Relaxed structures: FePt2Pd2Ni3

In FePt2Pd2Ni3, a fraction x of the Pt atoms was replaced by Mn. Every composition used one cell of 8 atoms with 2 of these sites, and the atoms and the lattice relaxed.

FePt2Pd2Ni3 (P2/m), spin-polarized, relaxed in PBEsol:
{"group": "P2/m", "cell": {"a": 4.63, "b": 2.673, "c": 8.534, "beta": 100.33}, "sites": [["Fe", "1f", 0, 0.5, 0.5], ["Ni", "1a", 0, 0, 0], ["Ni", "1e", 0.5, 0.5, 0], ["Ni", "1g", 0.5, 0, 0.5], ["Pd", "2m", 0.251, 0, 0.7496], ["Pt", "2n", 0.2496, 0.5, 0.2502]]}

FePt2Pd2Ni3 (P2/m), spin-polarized, relaxed in r2SCAN+rVV10:
{"group": "P2/m", "cell": {"a": 4.669, "b": 2.693, "c": 8.546, "beta": 100.2}, "sites": [["Fe", "1f", 0, 0.5, 0.5], ["Ni", "1a", 0, 0, 0], ["Ni", "1e", 0.5, 0.5, 0], ["Ni", "1g", 0.5, 0, 0.5], ["Pd", "2m", 0.2542, 0, 0.7497], ["Pt", "2n", 0.2488, 0.5, 0.2501]]}

FePt2Pd2Ni3 (P2/m), spin-polarized, relaxed in HSE06:
{"group": "P2/m", "cell": {"a": 4.744, "b": 2.739, "c": 8.606, "beta": 100.17}, "sites": [["Fe", "1f", 0, 0.5, 0.5], ["Ni", "1a", 0, 0, 0], ["Ni", "1e", 0.5, 0.5, 0], ["Ni", "1g", 0.5, 0, 0.5], ["Pd", "2m", 0.2525, 0, 0.7489], ["Pt", "2n", 0.2499, 0.5, 0.2525]]}

FePt2Pd2Ni3 (P2/m), spin-polarized, relaxed in HISS:
{"group": "P2/m", "cell": {"a": 4.753, "b": 2.737, "c": 8.601, "beta": 100.17}, "sites": [["Fe", "1f", 0, 0.5, 0.5], ["Ni", "1a", 0, 0, 0], ["Ni", "1e", 0.5, 0.5, 0], ["Ni", "1g", 0.5, 0, 0.5], ["Pd", "2m", 0.2534, 0, 0.7496], ["Pt", "2n", 0.2488, 0.5, 0.2521]]}

FeMnPtPd2Ni3 (Pm), spin-polarized, relaxed in r2SCAN+rVV10:
{"group": "Pm", "cell": {"a": 4.571, "b": 2.684, "c": 8.618, "beta": 101.26}, "sites": [["Fe", "1b", 0.9847, 0.5, 0.5009], ["Mn", "1b", 0.2669, 0.5, 0.2477], ["Ni", "1a", 0.0103, 0, 0.0025], ["Ni", "1a", 0.4811, 0, 0.4969], ["Ni", "1b", 0.4953, 0.5, 0.0033], ["Pd", "1a", 0.2503, 0, 0.7512], ["Pd", "1a", 0.7636, 0, 0.2475], ["Pt", "1b", 0.7478, 0.5, 0.75]]}

FeMn2Pd2Ni3 (P2/m), spin-polarized, not the ground state, relaxed in PBEsol:
{"group": "P2/m", "cell": {"a": 4.425, "b": 2.669, "c": 8.606, "beta": 102.46}, "sites": [["Fe", "1f", 0, 0.5, 0.5], ["Mn", "2n", 0.2672, 0.5, 0.2451], ["Ni", "1a", 0, 0, 0], ["Ni", "1e", 0.5, 0.5, 0], ["Ni", "1g", 0.5, 0, 0.5], ["Pd", "2m", 0.2354, 0, 0.7515]]}

FeMn2Pd2Ni3 (P2/m), spin-polarized, not the ground state, relaxed in r2SCAN+rVV10:
{"group": "P2/m", "cell": {"a": 4.389, "b": 2.748, "c": 8.755, "beta": 104.0}, "sites": [["Fe", "1h", 0.5, 0.5, 0.5], ["Mn", "2n", 0.04, 0.5, 0.7564], ["Ni", "1a", 0, 0, 0], ["Ni", "1c", 0, 0, 0.5], ["Ni", "1e", 0.5, 0.5, 0], ["Pd", "2m", 0.4651, 0, 0.2487]]}
